Relaxed structures: BaSrCd4P4

In BaSrCd4P4, one P atom in 12 (site 1 of 2) was replaced by Ge or Se. All runs used one cell of 30 atoms, in which the atoms and the lattice relaxed.

BaSrCd4P4 (P-1), relaxed in r2SCAN:
{"group": "P-1", "cell": {"a": 4.392, "b": 7.604, "c": 8.652, "alpha": 63.95, "beta": 75.3, "gamma": 89.99}, "sites": [["Ba", "1e", 0.5, 0.5, 0], ["Cd", "2i", 0.1833, 0.5175, 0.6333], ["Cd", "2i", 0.3161, 0.9835, 0.368], ["P", "2i", 0.1306, 0.8015, 0.7388], ["P", "2i", 0.3694, 0.7064, 0.2612], ["Sr", "1a", 0, 0, 0]]}

BaSrCd4P4 (P-1), relaxed in PBEsol:
{"group": "P-1", "cell": {"a": 4.342, "b": 7.515, "c": 8.521, "alpha": 63.84, "beta": 75.24, "gamma": 89.98}, "sites": [["Ba", "1e", 0.5, 0.5, 0], ["Cd", "2i", 0.1831, 0.5175, 0.6337], ["Cd", "2i", 0.3163, 0.9836, 0.3677], ["P", "2i", 0.1293, 0.8002, 0.7411], ["P", "2i", 0.3704, 0.707, 0.2594], ["Sr", "1a", 0, 0, 0]]}

Ge substituting for P (site 1 of 2) in BaSrCd4P4 (P-1), 1 in 12, spin-polarized, relaxed in r2SCAN:
30
Lattice="2.1848 3.799 7.4732 -8.773 0.0053 0.0074 -0.0017 -7.6604 7.5058" pbc="T T T"
P -6.608 -1.285 1.952
P -2.172 -1.258 1.969
Cd -2.199 1.279 2.745
Cd -4.399 -2.531 2.765
Cd 0.005 -2.549 2.755
Cd -6.571 1.285 2.804
Cd -2.19 -1.287 4.725
Cd -6.59 -1.283 4.775
P -4.357 -2.56 5.527
P -0.038 -2.596 5.516
P -2.229 1.242 5.49
Ge -6.548 1.265 5.589
Sr -0.001 -7.624 7.535
Ba -6.584 -3.834 7.491
Sr -2.197 -3.84 7.47
Sr -4.372 -0.051 7.521
Ba -0.032 -0.042 7.517
Ba -2.208 3.795 7.47
P -4.354 -5.091 9.422
P -0.033 -5.123 9.429
P -6.565 -1.282 9.464
P -2.228 -1.309 9.457
Cd -4.399 -2.585 10.248
Cd -0.006 -2.587 10.244
Cd -4.392 -5.104 12.21
Cd 0.007 -5.13 12.245
Cd -6.591 -1.307 12.22
Cd -2.202 -1.299 12.23
P -4.412 -2.583 13.002
P 0.004 -2.567 13.005

Ge substituting for P (site 1 of 2) in BaSrCd4P4 (P-1), 1 in 12, spin-polarized, relaxed in PBEsol:
30
Lattice="2.1577 3.7522 7.3483 -8.6704 0.0058 0.0088 -0.0024 -7.5752 7.3854" pbc="T T T"
P -6.529 -1.266 1.91
P -2.148 -1.244 1.918
Cd -4.346 -2.501 2.718
Cd 0.003 -2.52 2.705
Cd -2.175 1.263 2.696
Cd -6.492 1.272 2.751
Cd -2.165 -1.275 4.65
Cd -6.515 -1.276 4.697
P -0.037 -2.568 5.441
P -2.203 1.224 5.415
P -4.309 -2.533 5.45
Ge -6.473 1.247 5.523
Ba -2.184 3.749 7.345
Sr -0.002 -7.534 7.414
Ba -6.509 -3.792 7.368
Sr -2.172 -3.798 7.35
Sr -4.316 -0.055 7.399
Ba -0.038 -0.047 7.392
P -0.03 -5.065 9.268
P -4.307 -5.036 9.251
P -6.491 -1.269 9.29
P -2.201 -1.296 9.294
Cd -4.351 -2.559 10.079
Cd -0.005 -2.559 10.075
Cd -4.339 -5.05 12.012
Cd 0 -5.078 12.049
Cd -6.516 -1.298 12.022
Cd -2.179 -1.291 12.036
P -4.362 -2.559 12.806
P 0.001 -2.546 12.806

Se substituting for P (site 1 of 2) in BaSrCd4P4 (P-1), 1 in 12, relaxed in r2SCAN:
30
Lattice="2.2187 3.8424 7.4251 -8.8826 0.0139 -0.0046 0.016 -7.6653 7.4103" pbc="T T T"
Ba -4.437 0.004 0.014
P -2.186 -1.27 1.935
P -6.685 -1.29 1.961
Cd -6.665 1.287 2.578
Cd -4.404 -2.556 2.697
Cd -0.026 -2.568 2.695
Cd -2.233 1.245 2.692
Cd -6.661 -1.482 4.642
Cd -2.21 -1.275 4.685
P -0.04 -2.576 5.476
P -4.396 -2.529 5.486
Se -6.609 1.322 5.484
P -2.256 1.257 5.495
Sr 0.003 -7.63 7.427
Ba -6.653 -3.804 7.427
Sr -2.213 -3.825 7.439
Ba -0.012 -0.012 7.425
Sr -4.403 -0.009 7.454
P -4.403 -5.082 9.393
P -0.013 -5.117 9.399
P -2.236 -1.282 9.379
P -6.625 -1.236 9.362
Cd -4.446 -2.508 10.137
Cd 0.019 -2.507 10.127
Cd -4.253 -4.989 12.059
Cd -0.161 -5.004 12.079
Cd -6.648 -1.251 12.12
Cd -2.214 -1.258 12.147
P -4.461 -2.532 12.911
P 0.034 -2.509 12.912

Se substituting for P (site 1 of 2) in BaSrCd4P4 (P-1), 1 in 12, relaxed in PBEsol:
30
Lattice="2.2042 3.7984 7.3066 -8.7843 -0.0012 -0.0089 0.0067 -7.5674 7.2897" pbc="T T T"
Ba -4.387 -0.001 0.01
P -6.613 -1.287 1.91
P -2.166 -1.26 1.883
Cd -6.589 1.262 2.521
Cd -2.201 1.231 2.646
Cd -4.36 -2.531 2.651
Cd -0.026 -2.535 2.656
Cd -6.592 -1.458 4.572
Cd -2.187 -1.262 4.613
P -4.35 -2.503 5.406
P -0.039 -2.544 5.406
P -2.22 1.239 5.424
Se -6.537 1.295 5.386
Sr -0.006 -7.531 7.308
Ba -6.582 -3.764 7.3
Sr -2.192 -3.779 7.317
Sr -4.35 -0.016 7.334
Ba -0.009 -0.014 7.31
P -4.363 -5.024 9.221
P -0.018 -5.048 9.227
P -2.207 -1.268 9.214
P -6.551 -1.232 9.19
Cd -4.391 -2.483 9.969
Cd 0.021 -2.479 9.958
Cd -4.215 -4.935 11.867
Cd -0.154 -4.948 11.888
Cd -6.572 -1.249 11.924
Cd -2.187 -1.244 11.956
P -4.405 -2.504 12.723
P 0.036 -2.478 12.717
